CdHgMg2Se4 (Pmm2)

This crystal was derived from CdHgZn2Se4 (Pmm2; itself made from CdSe by substitution) by replacing Zn by Mg.

We optimised the atoms and lattice with plane-wave PBE in our DFT code, keeping the symmetry. We then ran the hybrid HSE06@PBE (GPAW) and r2SCAN (VASP) on the result. For comparison we relaxed it with the machine-learned potential PET-OMAD-S.

Computing times, on virtual CPUs of a shared Intel Xeon (Granite Rapids) server
Method | k-points | One run
PBE (our DFT code) | 6×3×4 | 81 s on 1 CPU
r2SCAN (VASP) | 6×3×4 | not given
HSE06@PBE (GPAW) | 3×2×2 | not given
PET-OMAD-S | n/a | under 1 s on 1 CPU
One run is the wall time to compute the 8-atom cell from scratch, at fixed geometry with those k-points, plus any analysis of its bands, orbitals and charges, which differs between methods.

Spin-orbit coupling is left out of the properties listed below, though the crystal holds Hg.

data_CdHgMg2Se4
_symmetry_space_group_name_H-M 'Pmm2'
_symmetry_Int_Tables_number 25
_cell_length_a 4.34
_cell_length_b 8.672
_cell_length_c 6.057
_cell_angle_alpha 90
_cell_angle_beta 90
_cell_angle_gamma 90
loop_
_atom_site_label
_atom_site_fract_x
_atom_site_fract_y
_atom_site_fract_z
Mg1 0 0.2491 0.0001
Se1 0.5 0.2476 0.2368
Se2 0 0.5 0.7652
Se3 0 0 0.7608
Cd1 0.5 0 0.5013
Hg1 0.5 0.5 0.499

Mg has 4 Se at 2.60 Å; Cd has 4 Se at 2.68 Å; Hg has 4 Se at 2.70 Å.

At 0 K, PBE finds no imaginary vibration at the zone centre.

Band gap (eV): PBE gives 0.93, HSE06@PBE gives 1.76, r2SCAN gives 1.37
Formation energy (eV/atom): PBE gives −0.829, PET-OMAD-S gives −0.791
Volume per atom (Å³): PBE gives 28.50, PET-OMAD-S gives 27.27
Bulk modulus (GPa): PBE gives 44, PET-OMAD-S gives 48
Harmonic-mean electron mass (m_e): PBE gives 0.110, r2SCAN gives 0.142
Shear modulus (GPa): PBE gives 15, PET-OMAD-S gives 13

In PBE the gap is direct; the valence edge is mainly Se p.